Relaxed structures: Co3NiSi4

In Co3NiSi4, one Ni atom in 4 was replaced by Cu, Pt or Au. All runs used one cell of 32 atoms, in which the atoms and the lattice relaxed.

Cu substituting for Ni in Co3NiSi4 (R3), 1 in 4, relaxed in PBEsol:
{"group": "R3", "cell": {"a": 12.452, "c": 7.666}, "sites": [["Co", "9b", 0.0474, 0.6993, 0.4495], ["Co", "9b", 0.0479, 0.199, 0.4506], ["Co", "9b", 0.1345, 0.0145, 0.1171], ["Co", "9b", 0.1548, 0.4543, 0.4496], ["Cu", "3a", 0, 0, 0.6494], ["Ni", "9b", 0.1659, 0.3338, 0.9804], ["Si", "3a", 0, 0, 0.3387], ["Si", "9b", 0.0011, 0.5005, 0.3412], ["Si", "9b", 0.0187, 0.3837, 0.8867], ["Si", "9b", 0.0197, 0.882, 0.8917], ["Si", "9b", 0.0313, 0.8138, 0.2199], ["Si", "9b", 0.1844, 0.7193, 0.2173]]}

Pt substituting for Ni in Co3NiSi4 (R3), 1 in 4, relaxed in PBEsol:
{"group": "R3", "cell": {"a": 12.498, "c": 7.708}, "sites": [["Co", "9b", 0.0473, 0.6996, 0.4504], ["Co", "9b", 0.0478, 0.2017, 0.4468], ["Co", "9b", 0.135, 0.0147, 0.1154], ["Co", "9b", 0.1503, 0.4505, 0.4526], ["Ni", "9b", 0.1665, 0.3334, 0.981], ["Pt", "3a", 0, 0, 0.6446], ["Si", "3a", 0, 0, 0.3288], ["Si", "9b", 0.0013, 0.5004, 0.3413], ["Si", "9b", 0.0189, 0.8802, 0.8933], ["Si", "9b", 0.0194, 0.3836, 0.8866], ["Si", "9b", 0.0305, 0.8143, 0.2216], ["Si", "9b", 0.1825, 0.7226, 0.2198]]}

Au substituting for Ni in Co3NiSi4 (R3), 1 in 4, relaxed in PBEsol:
{"group": "R3", "cell": {"a": 12.528, "c": 7.729}, "sites": [["Au", "3a", 0, 0, 0.6474], ["Co", "9b", 0.0474, 0.6992, 0.4496], ["Co", "9b", 0.0481, 0.2009, 0.4463], ["Co", "9b", 0.1362, 0.0151, 0.1155], ["Co", "9b", 0.152, 0.4516, 0.4523], ["Ni", "9b", 0.1655, 0.3337, 0.9802], ["Si", "3a", 0, 0, 0.326], ["Si", "9b", 0.0027, 0.5009, 0.3409], ["Si", "9b", 0.0185, 0.383, 0.8863], ["Si", "9b", 0.0187, 0.8775, 0.8987], ["Si", "9b", 0.0301, 0.8145, 0.2217], ["Si", "9b", 0.1808, 0.7247, 0.2172]]}
